Relaxed structures: ZnCN2

In ZnCN2, every Zn atom was replaced by Mg or Cd. Each began in the structure of ZnCN2, and the atoms and the lattice relaxed within its symmetry.

ZnCN2 (I-42d), relaxed in r2SCAN (our DFT code):
{"group": "I-42d", "cell": {"a": 8.786, "c": 5.411}, "sites": [["C", "8d", 0.0686, 0.25, 0.625], ["N", "16e", 0.0725, 0.1912, 0.8298], ["Zn", "8d", 0.0463, 0.75, 0.125]]}

ZnCN2 (I-42d), relaxed in optB86b-vdW (VASP):
{"group": "I-42d", "cell": {"a": 8.763, "c": 5.474}, "sites": [["C", "8d", 0.0665, 0.25, 0.625], ["N", "16e", 0.0711, 0.1917, 0.8297], ["Zn", "8d", 0.046, 0.75, 0.125]]}

ZnCN2 (I-42d), relaxed in optB88-vdW (CP2K):
{"group": "I-42d", "cell": {"a": 8.87, "c": 5.464}, "sites": [["C", "8d", 0.069, 0.25, 0.625], ["N", "16e", 0.0729, 0.1885, 0.8276], ["Zn", "8d", 0.0426, 0.75, 0.125]]}

MgCN2 (I-42d), relaxed in optB86b-vdW (VASP):
{"group": "I-42d", "cell": {"a": 8.818, "c": 5.652}, "sites": [["C", "8d", 0.0636, 0.25, 0.625], ["Mg", "8d", 0.0493, 0.75, 0.125], ["N", "16e", 0.0665, 0.1942, 0.8247]]}

CdCN2 (I-42d), relaxed in r2SCAN (our DFT code):
{"group": "I-42d", "cell": {"a": 9.693, "c": 5.691}, "sites": [["C", "8d", 0.0717, 0.25, 0.625], ["Cd", "8d", 0.0442, 0.75, 0.125], ["N", "16e", 0.073, 0.188, 0.8126]]}

CdCN2 (I-42d), relaxed in optB86b-vdW (VASP):
{"group": "I-42d", "cell": {"a": 9.59, "c": 5.781}, "sites": [["C", "8d", 0.0686, 0.25, 0.625], ["Cd", "8d", 0.0412, 0.75, 0.125], ["N", "16e", 0.0701, 0.1862, 0.8103]]}

CdCN2 (I-42d), relaxed in optB88-vdW (CP2K):
{"group": "I-42d", "cell": {"a": 9.698, "c": 5.776}, "sites": [["C", "8d", 0.0689, 0.25, 0.625], ["Cd", "8d", 0.0425, 0.75, 0.125], ["N", "16e", 0.0702, 0.1857, 0.8097]]}

CdCN2 (I-42d), held on the lattice of ZnCN2, relaxed in r2SCAN (our DFT code):
{"group": "I-42d", "cell": {"a": 8.786, "c": 5.411}, "sites": [["C", "8d", 0.0783, 0.25, 0.625], ["Cd", "8d", 0.0258, 0.25, 0.125], ["N", "16e", 0.0743, 0.1493, 0.7795]]}

CdCN2 (I-42d), held on the lattice of ZnCN2, relaxed in optB86b-vdW (VASP):
{"group": "I-42d", "cell": {"a": 8.763, "c": 5.474}, "sites": [["C", "8d", 0.0778, 0.25, 0.625], ["Cd", "8d", 0.0292, 0.25, 0.125], ["N", "16e", 0.0732, 0.1487, 0.7797]]}

CdCN2 (I-42d), held on the lattice of ZnCN2, relaxed in optB88-vdW (CP2K):
{"group": "I-42d", "cell": {"a": 8.869, "c": 5.465}, "sites": [["C", "8d", 0.0773, 0.25, 0.625], ["Cd", "8d", 0.0244, 0.25, 0.125], ["N", "16e", 0.072, 0.1486, 0.7781]]}
